Computed properties of HfZr4CN4 (Imm2)

The starting structure is that of ZrN (Fm-3m), with 1/5 of the Zr replaced by Hf and 1/5 of the N replaced by C in one ordered arrangement.

The geometry is from PBEsol (VASP, 520 eV cutoff) under symmetry constraints. Values from the machine-learned potential PET-OMAD-S follow a separate relaxation.

Computing times, on virtual CPUs of a shared Intel Xeon server
Method | k-points | One run
PBEsol (VASP) | 10×10×10 | 5.5 min on 2 CPUs
MS2 (VASP) | 10×10×10 | 4.5 min on 12 CPUs
PET-OMAD-S | n/a | under 1 s on 1 CPU
One run is the wall time to compute the 10-atom cell from scratch, at fixed geometry with those k-points, plus any analysis of its bands, orbitals and charges, which differs between methods.

The formation energy's elemental references include diamond-cubic C. The density of states is a broadened average over interpolated bands, and can be 20% or more from the value at the Fermi level itself. The k-mesh alone can make changes of about 3% in the density of states, so its trend here is hardly resolved.

Property | Method and value
Formation energy (eV/atom) | PBEsol gives −1.790, PET-OMAD-S gives −1.794
Volume per atom (Å³) | PBEsol gives 11.91, PET-OMAD-S gives 11.89
Bulk modulus (GPa) | PET-OMAD-S gives 234
Density of states at E_F (states/eV per atom) | PBEsol gives 0.31

It has no band gap in PBEsol, and the states at the Fermi level are mainly Zr d.

At 0 K, PET-OMAD-S finds no imaginary vibration in a supercell of 80 atoms.

The crystal is orthorhombic (Imm2). Its primitive cell in POSCAR format:
HfZr4CN4
1.0
3.2299 0 0
0 0 -4.5633
-1.615 8.0776 2.2816
C N Zr Hf
1 4 4 1
Direct
0.6001 0.6001 0.2002
0.9965 0.9965 0.993
0.2005 0.2005 0.4009
0.8042 0.8042 0.6084
0.3986 0.3986 0.7972
0.0005 0.5005 0.0011
0.6003 0.1003 0.2006
0.1998 0.6998 0.3996
0.7992 0.2992 0.5984
0.4003 0.9003 0.8006